Relaxed structures: ScAlO3

In ScAlO3, one Al atom in 8 was replaced by Co, As or Se. All runs used one cell of 40 atoms, in which the atoms and the lattice relaxed.

Co substituting for Al in ScAlO3 (Pnma), 1 in 8, relaxed in HSE06:
40
Lattice="-5.2146 -0.0023 -4.9236 5.2138 0.0105 -4.9228 -0.0089 -7.1993 0.006" pbc="T T T"
O 0.241 -1.79 -9.233
O -1.028 -6.733 -8.307
O -1.017 -4.038 -8.327
Sc 0.36 -5.395 -7.501
Sc -0.365 -1.788 -7.268
O -2.851 -5.399 -6.787
O 2.362 -5.392 -6.785
O 1.013 -3.142 -6.436
O 1.021 -0.442 -6.438
O -1.601 -3.147 -5.862
O 3.624 -3.146 -5.865
O -1.589 -0.441 -5.87
O 3.612 -0.443 -5.859
O -0.243 -5.395 -5.521
Sc -2.983 -1.78 -5.029
Sc 2.239 -1.801 -5.02
Al -0.005 -3.596 -4.92
Al 0 0.004 -4.923
Sc -2.249 -5.39 -4.82
Sc 2.973 -5.411 -4.811
O 0.233 -1.796 -4.319
O -3.621 -6.749 -3.982
O 1.58 -6.75 -3.971
O -3.634 -4.046 -3.976
O 1.591 -4.044 -3.979
O -1.03 -6.749 -3.402
O -1.022 -4.049 -3.405
O -2.372 -1.799 -3.055
O 2.841 -1.792 -3.053
Sc 0.355 -5.403 -2.572
Al -2.612 -3.601 -2.459
Al 2.602 -3.594 -2.458
Al -2.607 -0.001 -2.462
Al 2.607 0.005 -2.461
Sc -0.37 -1.796 -2.339
O 1.008 -3.154 -1.513
O 1.018 -0.458 -1.534
O -0.251 -5.401 -0.608
Al -0.004 -3.6 0.003
Co 0 0 0

Co substituting for Al in ScAlO3 (Pnma), 1 in 8, relaxed in PBEsol:
40
Lattice="-5.224 -0.0024 -4.9175 5.222 0.018 -4.9154 -0.0141 -7.1927 0.0114" pbc="T T T"
O 0.239 -1.779 -9.208
O -1.032 -6.721 -8.283
O -1.018 -4.031 -8.308
Sc 0.363 -5.389 -7.498
Sc -0.373 -1.78 -7.252
O -2.859 -5.391 -6.771
O 2.359 -5.381 -6.768
O 1.009 -3.129 -6.429
O 1.022 -0.439 -6.434
O -1.595 -0.438 -5.857
O -1.612 -3.136 -5.844
O 3.626 -3.135 -5.848
O 3.612 -0.435 -5.838
O -0.248 -5.387 -5.52
Sc -3.001 -1.768 -5.022
Sc 2.234 -1.796 -5.01
Al -0.008 -3.589 -4.911
Al -0.001 0.008 -4.916
Sc -2.25 -5.381 -4.811
Sc 2.985 -5.409 -4.8
O 0.232 -1.791 -4.302
O -3.628 -6.742 -3.984
O 1.578 -6.74 -3.964
O -3.642 -4.042 -3.974
O 1.596 -4.042 -3.977
O -1.038 -6.738 -3.388
O -1.025 -4.048 -3.393
O -2.375 -1.796 -3.054
O 2.843 -1.786 -3.051
Sc 0.357 -5.397 -2.57
Al -2.619 -3.598 -2.453
Al 2.604 -3.587 -2.452
Al -2.612 -0.001 -2.459
Al 2.611 0.009 -2.458
Sc -0.379 -1.788 -2.323
O 1.002 -3.146 -1.513
O 1.016 -0.456 -1.539
O -0.255 -5.398 -0.614
Al -0.007 -3.596 0.006
Co 0 0 0

Co substituting for Al in ScAlO3 (Pnma), 1 in 8, relaxed in r2SCAN:
40
Lattice="-5.2277 -0.0024 -4.9295 5.2263 0.0131 -4.9281 -0.0108 -7.2018 0.0079" pbc="T T T"
O 0.237 -1.793 -9.242
O -1.034 -6.737 -8.307
O -1.021 -4.034 -8.335
Sc 0.361 -5.396 -7.509
Sc -0.368 -1.787 -7.276
O -2.854 -5.4 -6.798
O 2.371 -5.392 -6.796
O 1.013 -3.145 -6.444
O 1.022 -0.435 -6.448
O -1.607 -3.151 -5.865
O 3.632 -3.148 -5.869
O -1.594 -0.435 -5.874
O 3.614 -0.436 -5.862
O -0.239 -5.396 -5.523
Sc -2.994 -1.777 -5.032
Sc 2.242 -1.801 -5.022
Al -0.006 -3.596 -4.925
Al -0.001 0.005 -4.929
Sc -2.254 -5.39 -4.828
Sc 2.982 -5.414 -4.817
O 0.227 -1.796 -4.327
O -3.626 -6.755 -3.987
O 1.582 -6.756 -3.975
O -3.644 -4.043 -3.981
O 1.595 -4.04 -3.984
O -1.035 -6.756 -3.402
O -1.025 -4.046 -3.406
O -2.383 -1.799 -3.054
O 2.842 -1.791 -3.051
Sc 0.356 -5.405 -2.574
Al -2.619 -3.602 -2.461
Al 2.608 -3.594 -2.46
Al -2.614 -0.001 -2.465
Al 2.613 0.007 -2.464
Sc -0.374 -1.795 -2.34
O 1.009 -3.157 -1.515
O 1.021 -0.454 -1.543
O -0.249 -5.399 -0.608
Al -0.005 -3.601 0.004
Co 0 0 0

Co substituting for Al in ScAlO3 (Pnma), 1 in 8, relaxed in r2SCAN+rVV10:
40
Lattice="-5.2216 -0.0022 -4.919 5.2202 0.0135 -4.9176 -0.0109 -7.1799 0.0083" pbc="T T T"
O 0.234 -1.787 -9.223
O -1.031 -6.719 -8.286
O -1.019 -4.02 -8.314
Sc 0.363 -5.379 -7.493
Sc -0.37 -1.781 -7.261
O -2.849 -5.383 -6.785
O 2.37 -5.375 -6.783
O 1.011 -3.137 -6.433
O 1.02 -0.432 -6.437
O 3.626 -3.14 -5.853
O -1.594 -0.431 -5.859
O -1.607 -3.142 -5.849
O 3.609 -0.432 -5.846
O -0.237 -5.379 -5.51
Sc -2.993 -1.771 -5.021
Sc 2.237 -1.795 -5.01
Al -0.006 -3.584 -4.914
Al -0.001 0.006 -4.918
Sc -2.249 -5.373 -4.818
Sc 2.981 -5.397 -4.808
O 0.225 -1.79 -4.319
O -3.621 -6.737 -3.982
O 1.581 -6.738 -3.969
O -3.638 -4.029 -3.976
O 1.595 -4.026 -3.979
O -1.032 -6.737 -3.391
O -1.023 -4.031 -3.396
O -2.383 -1.794 -3.046
O 2.837 -1.786 -3.043
Sc 0.357 -5.388 -2.568
Al -2.616 -3.591 -2.455
Al 2.605 -3.583 -2.455
Al -2.611 -0.001 -2.46
Al 2.61 0.007 -2.459
Sc -0.376 -1.789 -2.336
O 1.006 -3.149 -1.515
O 1.018 -0.45 -1.542
O -0.247 -5.382 -0.605
Al -0.005 -3.59 0.004
Co 0 0 0

As substituting for Al in ScAlO3 (Pnma), 1 in 8, relaxed in HSE06:
40
Lattice="-5.2603 0.0161 -4.9598 5.2556 -0.0255 -4.9549 0.0288 -7.3281 -0.0069" pbc="T T T"
O 0.319 -1.966 -9.221
O -1.032 -4.14 -8.397
O -1.064 -6.758 -8.28
Sc 0.394 -5.459 -7.51
Sc -0.358 -1.864 -7.283
O -2.905 -5.488 -6.806
O 2.402 -5.494 -6.798
O 1.032 -3.236 -6.482
O 0.992 -0.467 -6.5
O 3.553 -0.545 -5.966
O -1.582 -3.222 -5.926
O 3.659 -3.187 -5.921
O -1.612 -0.475 -5.892
O -0.221 -5.491 -5.543
Sc -2.96 -1.876 -5.092
Sc 2.256 -1.864 -5.069
Al 0.012 -3.669 -4.961
Al -0.002 -0.005 -4.957
Sc -2.232 -5.474 -4.853
Sc 2.984 -5.462 -4.829
O 0.245 -1.847 -4.378
O 1.636 -6.863 -4.03
O -3.529 -6.792 -3.955
O -3.635 -4.151 -4.001
O 1.606 -4.116 -3.996
O -0.968 -6.871 -3.422
O -1.008 -4.101 -3.44
O -2.378 -1.844 -3.124
O 2.93 -1.849 -3.115
Sc 0.382 -5.474 -2.639
Al -2.616 -3.656 -2.483
Al 2.642 -3.677 -2.481
Al -2.63 0.008 -2.48
Al 2.628 -0.013 -2.477
Sc -0.37 -1.878 -2.411
O 1.088 -0.579 -1.641
O 1.056 -3.197 -1.524
O -0.295 -5.372 -0.701
Al 0.014 -3.664 -0.003
As 0 0 0

As substituting for Al in ScAlO3 (Pnma), 1 in 8, relaxed in PBEsol:
40
Lattice="-5.2673 0.0129 -4.9545 5.2629 -0.0219 -4.9499 0.0242 -7.3221 -0.0066" pbc="T T T"
O 0.323 -1.962 -9.199
O -1.031 -4.139 -8.383
O -1.064 -6.747 -8.264
Sc 0.398 -5.455 -7.506
Sc -0.364 -1.861 -7.272
O -2.913 -5.486 -6.795
O 2.402 -5.49 -6.784
O 1.028 -3.231 -6.481
O 0.993 -0.468 -6.498
O 3.557 -0.552 -5.954
O -1.59 -3.218 -5.913
O 3.659 -3.182 -5.907
O -1.618 -0.476 -5.881
O -0.224 -5.487 -5.542
Sc -2.971 -1.874 -5.09
Sc 2.253 -1.862 -5.063
Al 0.01 -3.666 -4.956
Al -0.002 -0.004 -4.952
Sc -2.233 -5.469 -4.848
Sc 2.991 -5.457 -4.821
O 0.243 -1.844 -4.369
O 1.638 -6.855 -4.03
O -3.537 -6.779 -3.957
O -3.639 -4.149 -4.004
O 1.61 -4.113 -3.998
O -0.973 -6.863 -3.413
O -1.009 -4.1 -3.43
O -2.382 -1.841 -3.127
O 2.933 -1.845 -3.116
Sc 0.384 -5.47 -2.639
Al -2.622 -3.655 -2.481
Al 2.644 -3.672 -2.478
Al -2.634 0.006 -2.477
Al 2.631 -0.011 -2.475
Sc -0.378 -1.876 -2.405
O 1.084 -0.584 -1.647
O 1.05 -3.192 -1.528
O -0.303 -5.369 -0.712
Al 0.012 -3.661 -0.003
As 0 0 0

As substituting for Al in ScAlO3 (Pnma), 1 in 8, relaxed in r2SCAN:
40
Lattice="-5.2734 0.0154 -4.9657 5.2692 -0.0216 -4.9613 0.0257 -7.3254 -0.0045" pbc="T T T"
O 0.318 -1.965 -9.228
O -1.035 -4.134 -8.405
O -1.068 -6.758 -8.281
Sc 0.396 -5.456 -7.516
Sc -0.361 -1.859 -7.291
O -2.91 -5.486 -6.818
O 2.412 -5.49 -6.809
O 1.033 -3.238 -6.491
O 0.994 -0.457 -6.511
O 3.557 -0.537 -5.969
O -1.588 -3.224 -5.929
O 3.667 -3.185 -5.924
O -1.618 -0.465 -5.896
O -0.217 -5.488 -5.543
Sc -2.97 -1.871 -5.095
Sc 2.26 -1.86 -5.07
Al 0.011 -3.666 -4.966
Al -0.002 -0.003 -4.963
Sc -2.238 -5.471 -4.862
Sc 2.992 -5.461 -4.836
O 0.238 -1.844 -4.388
O 1.639 -6.866 -4.036
O -3.535 -6.795 -3.963
O -3.645 -4.146 -4.007
O 1.61 -4.108 -4.002
O -0.972 -6.875 -3.42
O -1.011 -4.093 -3.44
O -2.391 -1.842 -3.122
O 2.931 -1.846 -3.113
Sc 0.382 -5.472 -2.641
Al -2.624 -3.655 -2.485
Al 2.647 -3.673 -2.483
Al -2.637 0.008 -2.483
Al 2.635 -0.011 -2.481
Sc -0.374 -1.875 -2.415
O 1.089 -0.574 -1.651
O 1.056 -3.197 -1.526
O -0.296 -5.366 -0.704
Al 0.013 -3.663 -0.002
As 0 0 0

As substituting for Al in ScAlO3 (Pnma), 1 in 8, relaxed in r2SCAN+rVV10:
40
Lattice="-5.2684 0.0152 -4.9558 5.2645 -0.0199 -4.9517 0.0244 -7.2982 -0.0035" pbc="T T T"
O 0.316 -1.956 -9.208
O -1.033 -4.117 -8.385
O -1.065 -6.735 -8.26
Sc 0.398 -5.436 -7.5
Sc -0.363 -1.85 -7.276
O -2.906 -5.465 -6.807
O 2.412 -5.469 -6.798
O 1.03 -3.227 -6.482
O 0.991 -0.45 -6.502
O 3.551 -0.529 -5.952
O -1.589 -3.213 -5.913
O 3.662 -3.173 -5.908
O -1.618 -0.46 -5.881
O -0.214 -5.467 -5.529
Sc -2.971 -1.862 -5.083
Sc 2.254 -1.852 -5.058
Al 0.01 -3.651 -4.955
Al -0.002 -0.002 -4.954
Sc -2.234 -5.451 -4.853
Sc 2.991 -5.441 -4.828
O 0.235 -1.836 -4.382
O -3.53 -6.774 -3.959
O 1.639 -6.843 -4.03
O -3.641 -4.13 -4.003
O 1.61 -4.09 -3.998
O -0.971 -6.853 -3.409
O -1.009 -4.076 -3.429
O -2.392 -1.834 -3.113
O 2.926 -1.838 -3.104
Sc 0.384 -5.453 -2.635
Al 2.644 -3.659 -2.478
Al -2.622 -3.642 -2.48
Al -2.634 0.008 -2.478
Al 2.632 -0.01 -2.476
Sc -0.377 -1.867 -2.411
O 1.086 -0.568 -1.651
O 1.053 -3.186 -1.526
O -0.296 -5.347 -0.703
Al 0.012 -3.649 -0.002
As 0 0 0

Se substituting for Al in ScAlO3 (Pnma), 1 in 8, spin-polarized, relaxed in HSE06:
40
Lattice="-5.4117 0.0634 -5.0111 5.332 -0.0159 -4.9262 0.0556 -7.1781 0.0353" pbc="T T T"
O 0.29 -1.807 -9.208
O -1.161 -6.586 -8.355
O -1.071 -3.977 -8.385
Sc 0.367 -5.341 -7.485
Sc -0.446 -1.792 -7.27
O -2.979 -5.325 -6.839
O 2.392 -5.322 -6.818
O 0.842 -0.304 -6.636
O 1.011 -3.125 -6.468
O -1.645 -0.42 -5.956
O -1.676 -3.12 -5.905
O 3.737 -3.076 -5.88
O 3.272 -0.36 -5.829
O -0.251 -5.342 -5.504
Al -0.012 -3.565 -4.951
Sc 2.266 -1.859 -4.997
Sc -3.033 -1.696 -5.047
Al -0.04 0.024 -4.969
Sc 3.009 -5.435 -4.855
Sc -2.29 -5.272 -4.905
O 0.226 -1.788 -4.398
O -3.297 -6.771 -4.073
O -3.761 -4.055 -4.022
O 1.652 -4.011 -3.997
O 1.621 -6.711 -3.946
O -1.036 -4.005 -3.434
O -0.866 -6.826 -3.266
O -2.416 -1.808 -3.084
O 2.955 -1.806 -3.063
Sc 0.422 -5.339 -2.632
Al -2.678 -3.557 -2.488
Al -2.706 0.032 -2.506
Al 2.666 -0.008 -2.463
Al 2.694 -3.597 -2.445
Sc -0.391 -1.79 -2.417
O 1.047 -3.154 -1.517
O 1.137 -0.545 -1.547
O -0.315 -5.323 -0.694
Al 0.028 -3.589 0.018
Se 0 0 0

Se substituting for Al in ScAlO3 (Pnma), 1 in 8, spin-polarized, relaxed in PBEsol:
40
Lattice="-5.4032 0.0649 -4.988 5.3438 -0.0053 -4.9252 0.0493 -7.1829 0.0439" pbc="T T T"
O 0.317 -1.805 -9.168
O -1.058 -3.977 -8.356
O -1.153 -6.572 -8.312
Sc 0.383 -5.334 -7.474
Sc -0.437 -1.786 -7.245
O -2.973 -5.322 -6.801
O 2.402 -5.322 -6.797
O 0.87 -0.313 -6.616
O 1.021 -3.119 -6.458
O -1.665 -3.11 -5.88
O 3.742 -3.062 -5.861
O -1.635 -0.414 -5.933
O 3.304 -0.343 -5.807
O -0.243 -5.341 -5.495
Sc 2.263 -1.836 -4.995
Sc -3.032 -1.704 -5.036
Al -0.03 0.03 -4.957
Sc -2.273 -5.287 -4.874
Al -0.005 -3.562 -4.935
Sc 3.022 -5.419 -4.833
O 0.232 -1.782 -4.374
O -3.314 -6.78 -4.063
O -3.752 -4.061 -4.008
O 1.655 -4.013 -3.989
O 1.625 -6.709 -3.937
O -1.031 -4.004 -3.411
O -0.88 -6.81 -3.254
O -2.412 -1.801 -3.073
O 2.963 -1.802 -3.069
Sc 0.427 -5.337 -2.624
Al -2.677 -3.559 -2.472
Al -2.702 0.032 -2.494
Al 2.672 -0.003 -2.463
Al 2.697 -3.594 -2.441
Sc -0.393 -1.79 -2.395
O 1.143 -0.551 -1.557
O 1.048 -3.146 -1.514
O -0.327 -5.318 -0.702
Al 0.025 -3.591 0.022
Se 0 0 0

Se substituting for Al in ScAlO3 (Pnma), 1 in 8, spin-polarized, relaxed in r2SCAN:
40
Lattice="-5.4191 0.0646 -5.008 5.3476 -0.0087 -4.932 0.0515 -7.1874 0.0414" pbc="T T T"
O 0.301 -1.813 -9.201
O -1.072 -3.977 -8.385
O -1.165 -6.588 -8.338
Sc 0.376 -5.341 -7.49
Sc -0.443 -1.788 -7.267
O -2.98 -5.328 -6.836
O 2.407 -5.325 -6.82
O 0.86 -0.308 -6.63
O 1.017 -3.13 -6.472
O -1.646 -0.408 -5.951
O -1.672 -3.121 -5.904
O 3.745 -3.073 -5.877
O 3.293 -0.352 -5.835
O -0.242 -5.346 -5.501
Sc 2.266 -1.843 -5
Sc -3.04 -1.703 -5.049
Al -0.036 0.028 -4.97
Sc 3.02 -5.428 -4.85
Sc -2.286 -5.289 -4.898
Al -0.01 -3.566 -4.949
O 0.222 -1.785 -4.398
O -3.314 -6.78 -4.064
O -3.765 -4.058 -4.021
O 1.652 -4.011 -3.995
O 1.625 -6.723 -3.948
O -1.037 -4.001 -3.427
O -0.88 -6.823 -3.269
O -2.427 -1.806 -3.079
O 2.96 -1.804 -3.063
Sc 0.423 -5.343 -2.631
Al -2.684 -3.561 -2.483
Al -2.71 0.032 -2.504
Al 2.674 -0.004 -2.466
Al 2.7 -3.598 -2.445
Sc -0.396 -1.791 -2.408
O 1.145 -0.544 -1.56
O 1.052 -3.154 -1.513
O -0.321 -5.318 -0.698
Al 0.026 -3.594 0.021
Se 0 0 0

Se substituting for Al in ScAlO3 (Pnma), 1 in 8, spin-polarized, relaxed in r2SCAN+rVV10:
40
Lattice="-5.4096 0.0649 -4.9931 5.3431 -0.0061 -4.9227 0.05 -7.1683 0.0434" pbc="T T T"
O 0.306 -1.806 -9.177
O -1.066 -3.964 -8.361
O -1.161 -6.57 -8.314
Sc 0.381 -5.325 -7.474
Sc -0.441 -1.783 -7.25
O -2.973 -5.311 -6.816
O 2.408 -5.31 -6.804
O 0.866 -0.308 -6.613
O 1.018 -3.122 -6.458
O -1.668 -3.113 -5.886
O 3.741 -3.063 -5.86
O -1.641 -0.402 -5.933
O 3.297 -0.346 -5.82
O -0.236 -5.331 -5.487
Sc 2.259 -1.832 -4.991
Sc -3.036 -1.701 -5.036
Al -0.033 0.029 -4.958
Sc -2.276 -5.277 -4.882
Al -0.008 -3.555 -4.936
Sc 3.019 -5.409 -4.837
O 0.22 -1.779 -4.386
O -3.313 -6.764 -4.052
O -3.758 -4.046 -4.013
O 1.651 -3.997 -3.987
O 1.624 -6.707 -3.94
O -1.034 -3.988 -3.414
O -0.883 -6.801 -3.259
O -2.424 -1.8 -3.068
O 2.956 -1.798 -3.056
Sc 0.425 -5.327 -2.622
Al -2.68 -3.552 -2.475
Al -2.705 0.032 -2.497
Al 2.672 -0.003 -2.461
Al 2.697 -3.587 -2.44
Sc -0.397 -1.785 -2.399
O 1.145 -0.54 -1.559
O 1.05 -3.145 -1.511
O -0.322 -5.303 -0.696
Al 0.025 -3.584 0.022
Se 0 0 0
